Relaxed structures: AlN

One point defect at a time was put into AlN: N vacancy; N interstitial. The perfect cell has 36 atoms. Its lattice was held, and the atoms relaxed.

A neutral N interstitial in AlN (P63mc), 36-atom cell, spin-polarized, relaxed in PBE (VASP):
37
Lattice="-4.6929 -2.7094 5.0165 0 -5.4189 -5.0165 4.6929 -2.7094 5.0165" pbc="T T T"
N 1.574 -6.318 -3.075
N -0.079 -3.622 -3.062
N -1.877 -6.152 -2.374
N 0.027 -1.832 -0.678
N 0.007 -7.239 -0.555
N 3.079 -7.201 -0.613
N 1.53 -4.508 -0.587
N -3.261 -7.256 -0.456
N -1.613 -4.401 -0.456
Al -1.615 -6.303 -0.137
Al 1.533 -6.309 0.019
Al -0.013 -3.578 0.04
N -1.18 -1.135 1.519
N -0.073 -9.013 1.919
N -1.613 -6.304 1.88
N 1.503 -6.284 1.919
N -0.007 -3.639 1.941
N 3.1 -3.606 1.942
N -3.169 -3.555 1.954
Al -3.159 -7.214 2.499
Al -0.059 -7.201 2.512
Al -1.598 -4.511 2.499
Al 1.517 -4.515 2.505
Al 0.118 -1.885 2.575
Al 3.026 -7.028 2.683
N -1.597 -4.505 4.429
N 1.51 -4.5 4.403
N -0.033 -7.216 4.453
Al 3.13 -3.624 4.762
Al -1.605 -6.309 5.019
Al -0.036 -3.607 5.036
Al -0.089 -9.027 5.08
Al 1.507 -6.263 5.08
Al -3.174 -3.634 5.056
Al -0.003 -7.234 7.496
Al -1.598 -4.491 7.521
Al 1.333 -4.541 7.699
